Mo4VRu (P4/mmm)

Mo4VRu was modelled from Nb4VRu (P4/mmm) by replacing Nb by Mo.

Structure relaxed by r2SCAN in our DFT code. Relaxed separately: PBEsol (our DFT code).

Computing times, on virtual CPUs of a shared AMD EPYC server
Method | k-points | One run
r2SCAN (our DFT code) | 11×11×4 | 32 s on 1 CPU
PBEsol (our DFT code) | 11×11×4 | 23 s on 1 CPU
SCAN (VASP) | 11×11×4 | not given
HSE06 (our DFT code) | 9×9×3 | 78 s on 2 CPUs
HSE12s (our DFT code) | 9×9×3 | 49 s on 2 CPUs
One run is the wall time to compute the 6-atom cell from scratch, at fixed geometry with those k-points, plus any analysis of its bands, orbitals and charges, which differs between methods.

The plasma energy is the unscreened one, from the bands' slopes on the Fermi surface, which was sampled on a fine grid of its own, and not on the k-mesh. It is not the plasmon's energy, which is shifted by transitions between bands. Among metals that have been measured, Drude fits to optical data mostly come within 10% of such values for simple and noble metals. They are up to about 40% lower for transition metals and their compounds, and lower still for strongly correlated ones. The mean over directions is a root mean square. The product ρλ of resistivity and mean free path follows from the Fermi surface alone, which was sampled on a fine grid of its own, and not on the k-mesh. It assumes one mean free path λ for all electrons, and gives neither ρ nor λ by itself. The smaller it is, the less resistivity a thin film's or wire's surfaces add. As a guide to real films it is rough: among metals that have been measured, fits to resistivity against thickness match it for some, and are larger for most, at times tenfold. The mean over directions is a harmonic one, and can be far from the value in any one direction: here the values in the basal plane and along c differ by a factor of up to 1.8.

data_Mo4VRu
_symmetry_space_group_name_H-M 'P4/mmm'
_symmetry_Int_Tables_number 123
_cell_length_a 3.097
_cell_length_b 3.097
_cell_length_c 9.351
_cell_angle_alpha 90
_cell_angle_beta 90
_cell_angle_gamma 90
loop_
_atom_site_label
_atom_site_fract_x
_atom_site_fract_y
_atom_site_fract_z
V1 0 0 0
Mo1 0 0 0.3254
Mo2 0.5 0.5 0.1639
Ru1 0.5 0.5 0.5

Property | Method and value
Formation energy (eV/atom) | r2SCAN gives 0.021, PBEsol gives 0.031
Volume per atom (Å³) | r2SCAN gives 14.94, PBEsol gives 14.66
Drude plasma energy (mean over directions), in eV | r2SCAN gives 4.42, PBEsol gives 4.47
Resistivity times mean free path, ρλ (mean over directions), in 10⁻¹⁶ Ω m² | r2SCAN gives 10.2, PBEsol gives 9.9

It has no band gap in r2SCAN, and the states at the Fermi level are mainly Mo d and Ru d. It has none in HSE06 or HSE12s either.

At 0 K, PBEsol finds an imaginary vibration in a supercell of 192 atoms, which may only come from too few k-points. In r2SCAN it is unstable against its elements.